Zr2SnN (R3m)

Zr2SnN was derived from Ti2SnN (R3m) by replacing Ti by Zr.

Method
r2SCAN: meta-GGA DFT (our DFT code), gave the structure
HSE06: hybrid DFT (our DFT code), relaxed for itself

Computing times, on virtual CPUs of a shared AMD EPYC server
Method | k-points | One run
r2SCAN (our DFT code) | 14×14×14 | 94 s on 1 CPU
OFR2 (VASP) | 14×14×14 | not given
HSE06 (our DFT code) | 11×11×11 | 45 s on 8 CPUs
HSE12s (our DFT code) | 11×11×11 | 47 s on 8 CPUs
One run is the wall time to compute the 4-atom cell from scratch, at fixed geometry with those k-points, plus any analysis of its bands, orbitals and charges, which differs between methods.

The plasma energy is the unscreened one, from the bands' slopes on the Fermi surface, which was sampled on a fine grid of its own, and not on the k-mesh. It is not the plasmon's energy, which is shifted by transitions between bands. Among metals that have been measured, Drude fits to optical data mostly come within 10% of such values for simple and noble metals. They are up to about 40% lower for transition metals and their compounds, and lower still for strongly correlated ones. The mean over directions is a root mean square, and can be far from the value in any one direction: here the values in the basal plane and along c differ by a factor of up to 1.9. The resistivity is only the part that phonons cause in a perfect, ordered crystal, by the Boltzmann equation with harmonic phonons and no thermal expansion. In tests, half of 74 compounds measured 1.1 to 2 times r2SCAN's value, or 1.2 to 2.1 times PBEsol's, in part from their defects. A quarter measured more, carbides often several times as much, and a few about a third less than was computed. The mean over directions is the inverse of the mean conductivity, and is near a polycrystal's value. HSE06 tends to make a metal's bands too wide and its moments too large, so a GGA is often nearer to measurement.

Structure
The crystal is trigonal (R3m). Its primitive cell in extended XYZ format, in Å:
4
Lattice="3.2909 0 0 -1.6454 -2.85 0 0 1.9 -7.372" pbc="T T T"
N 1.645 0.95 -6.201
Zr 0 0 -0.083
Zr 0 0 -4.916
Sn 0 -1.9 -2.481

Properties
Property | Method and value
Formation energy (eV/atom) | r2SCAN gives −1.217, HSE06 gives −1.185
Volume per atom (Å³) | r2SCAN gives 17.29, HSE06 gives 17.09
Resistivity from phonons at 300 K (mean over directions), in μΩ cm | r2SCAN gives 19.1
Drude plasma energy (mean over directions), in eV | r2SCAN gives 5.07

It has no band gap in r2SCAN, and the states at the Fermi level are mainly Zr d. It has none in HSE06 or HSE12s either.

Stability
At 0 K, r2SCAN finds no imaginary vibration in a supercell of 500 atoms.